MgCdIn2Sc2O8 (R3m)

MgCdIn2Sc2O8 was built from CdInAlO4 (R3m; itself made from InGaZnO4 by substitution) by replacing Al by Sc, then replacing 50% of the Cd by Mg in an ordered pattern. Its cell repeats the parent's along one axis only, so it is a superlattice, whose gap and energy can be far from those of a well-mixed alloy.

How was it computed?
Quantum ESPRESSO relaxed the cell in PBEsol, with GBRV 1.5 ultrasoft PBEsol pseudopotentials, cutoffs of 50 Ry for the orbitals and 400 Ry for the density, and Gaussian smearing of 0.02 eV. A copy was also relaxed with the machine-learned potential MACE-MPA-0.

Computing times, on virtual CPUs of a shared server
Method | k-points | One run
PBEsol (Quantum ESPRESSO) | 5×5×5 | 4.4 min on 8 CPUs
MACE-MPA-0 | n/a | under 1 s on 1 CPU
One run is the wall time to compute the 14-atom cell from scratch, at fixed geometry with those k-points, plus any analysis of its bands, orbitals and charges, which differs between methods.

Where are the atoms?
The crystal is trigonal (R3m). Its primitive cell in POSCAR format:
MgCdIn2Sc2O8
1.0
1.7143 2.9693 0
1.7143 -2.9693 0
1.7143 0.9898 -17.9635
O Sc Mg Cd In
8 2 1 1 2
Direct
0.2928 0.1464 0.5608
0.3048 0.6524 0.0429
0.7138 0.3569 0.9293
0.7019 0.8509 0.4472
0.1274 0.0637 0.8089
0.1131 0.5566 0.3303
0.8685 0.4342 0.6973
0.8578 0.9289 0.2133
0.7919 0.396 0.8121
0.7795 0.8897 0.3308
0.2199 0.1099 0.6702
0.2231 0.6116 0.1653
0.0086 0.0043 0.9872
0.997 0.4985 0.5045

What does the calculation predict?
Property | PBEsol | MACE-MPA-0
Band gap (eV) | 1.24 | n/a
Formation energy (eV/atom) | −2.371 | −2.445
Volume per atom (Å³) | 13.06 | 13.63
Bulk modulus (GPa) | n/a | 128

In PBEsol the gap is direct in this ordered cell; the valence edge is mainly O p; the conduction edge is mainly O p, O s and In s.

What is known of its stability?
At 0 K, MACE-MPA-0 finds no imaginary vibration in a supercell of 56 atoms.